Relaxed structures: LuCu5

In strained LuCu5, one Lu atom in 4 was replaced by Y or Zr. All runs used one cell of 24 atoms, in which the atoms and the lattice normal to the strained plane relaxed.

Y substituting for Lu in LuCu5 (I-4m2), under -2% of biaxial strain in the (001) plane, 1 in 4, relaxed in PBEsol (VASP):
{"group": "I-42m", "cell": {"a": 6.754, "c": 14.059}, "sites": [["Cu", "8i", 0.1234, 0.1234, 0.1876], ["Cu", "8i", 0.1242, 0.1242, 0.6881], ["Cu", "8i", 0.2479, 0.2479, 0.8732], ["Cu", "16j", 0.1208, 0.3751, 0.0634], ["Lu", "2a", 0, 0, 0], ["Lu", "4d", 0, 0.5, 0.25], ["Y", "2b", 0, 0, 0.5]]}

Zr substituting for Lu in LuCu5 (I-4m2), under -2% of biaxial strain in the (001) plane, 1 in 4, relaxed in PBEsol (VASP):
{"group": "I-42m", "cell": {"a": 6.754, "c": 13.903}, "sites": [["Cu", "8i", 0.1231, 0.1231, 0.6868], ["Cu", "8i", 0.1233, 0.1233, 0.1871], ["Cu", "8i", 0.2466, 0.2466, 0.3774], ["Cu", "16j", 0.1225, 0.3745, 0.5621], ["Lu", "2a", 0, 0, 0], ["Lu", "4d", 0, 0.5, 0.25], ["Zr", "2b", 0, 0, 0.5]]}
